Relaxed structures: Na5PuO6

One point defect at a time was put into Na5PuO6: O vacancy (site 1 of 2); Na vacancy (site 2 of 3); Pu-on-Na antisite (site 2 of 3). The perfect cell has 36 atoms. In each cell the atoms and the lattice relaxed.

Na5PuO6 (C2/m), spin-polarized, relaxed in r2SCAN:
{"group": "C2/m", "cell": {"a": 5.769, "b": 9.918, "c": 5.697, "beta": 110.42}, "sites": [["Na", "2a", 0, 0, 0], ["Na", "4g", 0, 0.3249, 0], ["Na", "4h", 0, 0.1669, 0.5], ["O", "4i", 0.2102, 0.5, 0.2892], ["O", "8j", 0.218, 0.3556, 0.7234], ["Pu", "2d", 0, 0.5, 0.5]]}

A neutral O vacancy (site 1 of 2) in Na5PuO6 (C2/m), 36-atom cell, spin-polarized, relaxed in PBEsol:
35
Lattice="0.8736 -4.9919 5.349 0.8736 4.9919 5.349 -7.838 0 5.3902" pbc="T T T"
O -2.219 0 1.57
Pu -3.89 0 2.684
O -5.527 0 3.811
O -3.078 -1.44 3.88
O -3.078 1.44 3.88
Na -2.032 -3.266 5.332
Na -2.032 3.266 5.332
Na -2.299 0 5.547
O -0.933 -1.435 6.772
O -0.933 1.435 6.772
O -6.797 -1.425 6.898
O -4.195 0 6.861
O -6.797 1.425 6.898
Na -0.213 -3.245 7.992
Na -3.031 -1.669 8.043
Pu -5.878 0 8.015
Pu -0.116 0 7.983
Na -3.031 1.669 8.043
Na -0.213 3.245 7.992
Na -5.932 -3.332 8.075
Na -5.932 3.332 8.075
O -1.742 0 9.107
O 0.689 -1.453 9.197
O 0.689 1.453 9.197
O -5.203 -1.427 9.286
O -5.203 1.427 9.286
Na -4.037 -3.267 10.718
Na 1.667 0 10.731
Na -4.037 3.267 10.718
Na -6.907 -1.897 10.836
Na -4.159 0 10.803
Na -6.907 1.897 10.836
O -2.961 -1.435 12.193
O -6.317 0 12.232
O -2.961 1.435 12.193

A neutral O vacancy (site 1 of 2) in Na5PuO6 (C2/m), 36-atom cell, spin-polarized, relaxed in r2SCAN:
35
Lattice="0.8806 -4.9987 5.3487 0.8806 4.9987 5.3487 -7.8067 0 5.3744" pbc="T T T"
Na -0.064 0 0.046
O -2.208 0 1.553
Pu -3.866 0 2.675
O -5.5 0 3.787
O -3.045 -1.439 3.863
O -3.045 1.439 3.863
Na -2.025 -3.256 5.321
Na -2.025 3.256 5.321
Na -2.297 0 5.541
O -0.922 -1.427 6.77
O -4.158 0 6.823
O -0.922 1.427 6.77
O -6.798 -1.459 6.868
O -6.798 1.459 6.868
Na -0.178 -3.247 7.956
Pu -5.825 0 8.007
Pu -0.111 0 7.981
Na -0.178 3.247 7.956
Na -5.9 -3.312 8.063
Na -3.037 -1.671 8.05
Na -3.037 1.671 8.05
Na -5.9 3.312 8.063
O -1.731 0 9.101
O 0.684 -1.442 9.189
O 0.684 1.442 9.189
O -5.141 -1.465 9.317
O -5.141 1.465 9.317
Na -4.045 -3.255 10.702
Na -4.045 3.255 10.702
Na -6.831 -1.92 10.836
Na -4.137 0 10.796
Na -6.831 1.92 10.836
O -2.918 -1.43 12.189
O -6.284 0 12.234
O -2.918 1.43 12.189

A neutral Na vacancy (site 2 of 3) in Na5PuO6 (C2/m), 36-atom cell, spin-polarized, relaxed in PBEsol:
35
Lattice="0.8878 -4.9897 5.3689 0.8878 4.9897 5.3689 -7.7427 0 5.3737" pbc="T T T"
O -2.253 -0.008 1.575
Na -0.995 -1.659 2.685
Pu -3.861 -0.016 2.712
Na -0.995 1.655 2.685
O -3.025 -1.399 3.835
O 0.264 -0.008 3.796
O -3.055 1.431 3.908
Na -2.017 -3.25 5.376
Na 0.882 -1.734 5.365
Na -1.983 3.256 5.374
Na -2.211 -0.023 5.511
O -6.676 1.431 6.836
O -6.707 -1.399 6.909
O -0.924 -1.426 6.873
O -0.918 1.422 6.876
O -4.229 0.052 6.975
Na -3.013 -1.683 8.042
Pu -5.871 -0.016 8.033
Pu -0.107 0 8.054
Na -3.015 1.704 8.145
Na -5.83 3.306 8.071
O -4.615 -4.938 9.138
O -5.052 -1.448 9.241
O 0.71 -1.426 9.235
O -1.735 0.002 9.185
O -5.109 1.365 9.2
O 0.705 1.422 9.233
Na -6.633 4.966 10.602
Na -3.978 -3.248 10.741
Na -3.978 0.037 10.741
Na -6.827 1.739 10.738
O -2.904 -1.448 12.241
O -6.221 0.002 12.297
O -2.847 1.365 12.282
Na -4.942 1.704 13.337

A neutral Na vacancy (site 2 of 3) in Na5PuO6 (C2/m), 36-atom cell, spin-polarized, relaxed in r2SCAN (doubtful):
35
Lattice="0.8993 -4.9847 5.3456 0.8993 4.9847 5.3456 -7.7116 0 5.3286" pbc="T T T"
O -2.23 -0.025 1.573
Pu -3.849 -0.018 2.698
Na -0.985 1.659 2.67
O -3 -1.401 3.814
O 0.259 -0.025 3.767
O -3.031 1.439 3.89
Na 0.893 -1.749 5.34
Na -1.965 3.236 5.346
Na -1.993 -3.241 5.356
Na -2.161 -0.015 5.47
O -0.91 -1.435 6.83
O -6.652 1.439 6.778
O -0.904 1.429 6.833
O -6.683 -1.401 6.854
O -4.187 0.065 6.922
Na -2.979 -1.681 7.996
Pu -5.834 -0.018 7.97
Pu -0.086 -0.002 8.016
Na -5.804 3.304 8.018
Na -0.086 3.312 8.016
Na -2.977 1.7 8.094
O -4.596 -4.92 9.092
O -5.059 1.365 9.129
O -5.01 -1.454 9.186
O 0.738 -1.435 9.201
O -1.716 0.001 9.152
O 0.731 1.429 9.198
Na -6.623 4.97 10.545
Na -3.942 -3.211 10.68
Na -3.942 0.038 10.68
Na -6.79 1.744 10.659
O -2.874 -1.454 12.174
O -6.168 0.001 12.208
O -2.825 1.365 12.231
Na -4.907 1.7 13.265

A neutral Pu-on-Na antisite (site 2 of 3) in Na5PuO6 (C2/m), 36-atom cell, spin-polarized, relaxed in PBEsol:
36
Lattice="0.881 -4.9436 5.3725 0.881 4.9436 5.3725 -7.8923 0 5.412" pbc="T T T"
Na -1.022 1.635 2.693
O 0.196 -0.01 3.844
O -3.266 -1.553 4.13
Na -1.914 -0.001 5.299
Na -1.994 -3.251 5.381
Na 0.855 -1.696 5.372
Na 0.832 1.693 5.378
Na -2.018 3.248 5.386
Na 0.752 4.942 5.459
O -6.67 -1.553 6.668
O -4.3 -0.142 6.775
O -0.94 -1.43 6.871
O -6.771 1.42 6.944
O -0.958 1.436 6.868
O -1.359 4.934 6.914
Na -3.023 1.614 8.006
Na -3.019 -1.618 8.08
Pu -0.141 -0.001 8.065
Na -0.141 3.292 8.065
Na -6.031 -3.33 8.164
Pu -5.979 0.044 8.153
O -2.283 -3.523 9.226
O -1.785 -0.004 9.185
O -5.185 -1.395 9.304
O 0.659 -1.43 9.259
O 0.677 1.436 9.263
O -4.754 4.802 9.395
O -5.004 1.667 9.473
Na -4.087 -3.214 10.771
Na -4.087 -0.03 10.771
Pu -4.087 3.211 10.771
O -3.169 1.667 12.069
O -2.988 -1.395 12.239
O -6.389 -0.004 12.358
Pu -2.195 0.044 13.39
Na -5.155 -1.618 13.463
